Relaxed structures: In6Se7

A uniaxial stress strained In6Se7 along [100]. Positive strain is tensile. The atoms and the rest of the lattice relaxed, so that the only stress is the imposed one.

In6Se7 (P21/m), -2% uniaxial strain along [100], relaxed in PBE (VASP):
{"group": "P2_1/m", "cell": {"a": 9.427, "b": 4.161, "c": 18.225, "beta": 100.56}, "sites": [["In", "2e", 0.019, 0.75, 0.6031], ["In", "2e", 0.0703, 0.75, 0.1259], ["In", "2e", 0.184, 0.25, 0.8126], ["In", "2e", 0.3289, 0.75, 0.4661], ["In", "2e", 0.3514, 0.25, 0.0468], ["In", "2e", 0.4706, 0.75, 0.275], ["Se", "2e", 0.1207, 0.75, 0.3436], ["Se", "2e", 0.1628, 0.75, 0.9957], ["Se", "2e", 0.1692, 0.25, 0.5316], ["Se", "2e", 0.2435, 0.75, 0.7275], ["Se", "2e", 0.2477, 0.25, 0.1799], ["Se", "2e", 0.445, 0.25, 0.9093], ["Se", "2e", 0.4719, 0.25, 0.4081]]}

In6Se7 (P21/m), -1% uniaxial strain along [100], relaxed in PBE (VASP):
{"group": "P2_1/m", "cell": {"a": 9.523, "b": 4.152, "c": 18.15, "beta": 100.7}, "sites": [["In", "2e", 0.018, 0.75, 0.6031], ["In", "2e", 0.0721, 0.75, 0.1267], ["In", "2e", 0.1826, 0.25, 0.8137], ["In", "2e", 0.3287, 0.75, 0.4664], ["In", "2e", 0.3521, 0.25, 0.0472], ["In", "2e", 0.4746, 0.75, 0.2746], ["Se", "2e", 0.1211, 0.75, 0.3438], ["Se", "2e", 0.1642, 0.75, 0.996], ["Se", "2e", 0.1692, 0.25, 0.5322], ["Se", "2e", 0.2409, 0.75, 0.7278], ["Se", "2e", 0.2489, 0.25, 0.1807], ["Se", "2e", 0.4442, 0.25, 0.9091], ["Se", "2e", 0.4711, 0.25, 0.408]]}

In6Se7 (P21/m), +1% uniaxial strain along [100], relaxed in PBE (VASP):
{"group": "P2_1/m", "cell": {"a": 9.715, "b": 4.135, "c": 17.998, "beta": 100.96}, "sites": [["In", "2e", 0.0157, 0.75, 0.603], ["In", "2e", 0.0768, 0.75, 0.1287], ["In", "2e", 0.1792, 0.25, 0.8157], ["In", "2e", 0.3284, 0.75, 0.4672], ["In", "2e", 0.3537, 0.25, 0.0479], ["In", "2e", 0.4826, 0.75, 0.2741], ["Se", "2e", 0.1219, 0.75, 0.3442], ["Se", "2e", 0.1673, 0.75, 0.9967], ["Se", "2e", 0.169, 0.25, 0.5333], ["Se", "2e", 0.2352, 0.75, 0.7283], ["Se", "2e", 0.2523, 0.25, 0.1827], ["Se", "2e", 0.4421, 0.25, 0.9085], ["Se", "2e", 0.4697, 0.25, 0.4078]]}

In6Se7 (P21/m), +2% uniaxial strain along [100], relaxed in PBE (VASP):
{"group": "P2_1/m", "cell": {"a": 9.811, "b": 4.128, "c": 17.93, "beta": 101.11}, "sites": [["In", "2e", 0.0145, 0.75, 0.6027], ["In", "2e", 0.0803, 0.75, 0.1299], ["In", "2e", 0.1767, 0.25, 0.817], ["In", "2e", 0.3284, 0.75, 0.4675], ["In", "2e", 0.3551, 0.25, 0.0484], ["In", "2e", 0.4881, 0.75, 0.2741], ["Se", "2e", 0.1224, 0.75, 0.3445], ["Se", "2e", 0.169, 0.25, 0.534], ["Se", "2e", 0.1695, 0.75, 0.9973], ["Se", "2e", 0.2317, 0.75, 0.7289], ["Se", "2e", 0.255, 0.25, 0.1839], ["Se", "2e", 0.4407, 0.25, 0.9081], ["Se", "2e", 0.4692, 0.25, 0.4077]]}

In6Se7 (P21/m), +2% uniaxial strain along [100], other dimensions held, relaxed in PBE (VASP):
{"group": "P2_1/m", "cell": {"a": 9.811, "b": 4.143, "c": 18.088, "beta": 101.05}, "sites": [["In", "2e", 0.0154, 0.75, 0.6019], ["In", "2e", 0.0809, 0.75, 0.1302], ["In", "2e", 0.177, 0.25, 0.8171], ["In", "2e", 0.329, 0.75, 0.4675], ["In", "2e", 0.3551, 0.25, 0.0484], ["In", "2e", 0.4881, 0.75, 0.2747], ["Se", "2e", 0.1222, 0.75, 0.3463], ["Se", "2e", 0.1687, 0.25, 0.534], ["Se", "2e", 0.1701, 0.75, 0.9986], ["Se", "2e", 0.2302, 0.75, 0.7294], ["Se", "2e", 0.2555, 0.25, 0.1833], ["Se", "2e", 0.44, 0.25, 0.9087], ["Se", "2e", 0.4696, 0.25, 0.4084]]}
